Relaxed structures: SiGe

Biaxial strain was applied to SiGe in the (100) plane. Positive strain is tensile. Indices refer to the conventional cell of the ordered crystal (Pmma). On the cubic axes of the simpler crystal in which Si and Ge aren't told apart, (100) is of the type {110}. The atoms and the rest of the lattice relaxed, so that the only stress is the imposed one.

SiGe (Pmma), relaxed in PBEsol (Quantum ESPRESSO):
{"group": "Pmma", "cell": {"a": 3.918, "b": 3.923, "c": 5.531}, "sites": [["Ge", "2e", 0.25, 0, 0.1308], ["Si", "2f", 0.25, 0.5, 0.3802]]}

SiGe (Pmma), -1% biaxial strain in the (100) plane, relaxed in PBEsol (Quantum ESPRESSO):
{"group": "Pmma", "cell": {"a": 3.938, "b": 3.884, "c": 5.476}, "sites": [["Ge", "2e", 0.25, 0, 0.1298], ["Si", "2f", 0.25, 0.5, 0.3813]]}

SiGe (Pmma), -2% biaxial strain in the (100) plane, relaxed in PBEsol (Quantum ESPRESSO):
{"group": "Pmma", "cell": {"a": 3.96, "b": 3.845, "c": 5.42}, "sites": [["Ge", "2e", 0.25, 0, 0.1286], ["Si", "2f", 0.25, 0.5, 0.3825]]}

SiGe (Pmma), -3% biaxial strain in the (100) plane, relaxed in PBEsol (Quantum ESPRESSO):
{"group": "Pmma", "cell": {"a": 3.993, "b": 3.805, "c": 5.365}, "sites": [["Ge", "2e", 0.25, 0, 0.1267], ["Si", "2f", 0.25, 0.5, 0.3846]]}

SiGe (Pmma), -3% biaxial strain in the (100) plane, other dimensions held, relaxed in PBEsol (Quantum ESPRESSO):
{"group": "Pmma", "cell": {"a": 3.918, "b": 3.805, "c": 5.365}, "sites": [["Ge", "2e", 0.25, 0, 0.1284], ["Si", "2f", 0.25, 0.5, 0.3827]]}
